Relaxed structures: Hf2Au

The outermost plane of Au on both faces of a (110) film of Hf2Au was replaced by Cu, Zn or Cd. The film has 12 atoms in its cell. They relaxed, at the in-plane lattice that an earlier step gave it.

A (110) film of Hf2Au, about 9 Å thick, relaxed in PBEsol (GPAW):
12
Lattice="6.207 0.0042 0 -1.6621 4.2232 0 0 0 19.8007" pbc="T T F"
Hf 1.672 0.658 6.558
Au -0.831 2.112 6.612
Hf 2.873 3.57 6.558
Hf 3.617 1.423 8.727
Hf 0.928 2.804 8.727
Au 0 0 8.819
Au -0.831 2.112 10.982
Hf 1.759 0.692 11.074
Hf 2.786 3.535 11.074
Au 0 0 13.189
Hf 3.704 1.458 13.243
Hf 0.841 2.769 13.243

A (110) film of Hf2Au, about 9 Å thick, with Cu for the outermost Au, relaxed in PBEsol (GPAW):
12
Lattice="6.207 0.0042 0 -1.6621 4.2232 0 0 0 19.6699" pbc="T T F"
Hf 1.667 0.656 6.538
Hf 2.878 3.571 6.538
Cu -0.831 2.112 6.707
Au 0 0 8.69
Hf 3.624 1.426 8.662
Hf 0.921 2.801 8.662
Hf 1.752 0.689 11.007
Au -0.831 2.112 10.98
Hf 2.793 3.538 11.007
Cu 0 0 12.963
Hf 3.709 1.46 13.132
Hf 0.836 2.768 13.132

A (110) film of Hf2Au, about 9 Å thick, with Zn for the outermost Au, relaxed in PBEsol (GPAW) (doubtful):
12
Lattice="6.207 0.0042 0 -1.6621 4.2232 0 0 0 19.6699" pbc="T T F"
Zn -0.831 2.112 6.405
Hf 1.697 0.668 6.539
Hf 2.848 3.56 6.539
Au 0 0 8.689
Hf 3.636 1.431 8.674
Hf 0.909 2.796 8.674
Hf 1.74 0.685 10.996
Au -0.831 2.112 10.981
Hf 2.805 3.542 10.996
Hf 3.679 1.448 13.131
Hf 0.866 2.779 13.131
Zn 0 0 13.265

A (110) film of Hf2Au, about 9 Å thick, with Cd for the outermost Au, relaxed in PBEsol (GPAW) (doubtful):
12
Lattice="6.207 0.0042 0 -1.6621 4.2232 0 0 0 19.6699" pbc="T T F"
Cd -0.831 2.112 5.781
Hf 1.688 0.664 6.57
Hf 2.857 3.563 6.57
Au 0 0 8.68
Hf 3.648 1.436 8.67
Hf 0.897 2.792 8.67
Hf 1.728 0.68 11
Au -0.831 2.112 10.99
Hf 2.817 3.547 11
Hf 3.688 1.451 13.1
Hf 0.857 2.776 13.1
Cd 0 0 13.889
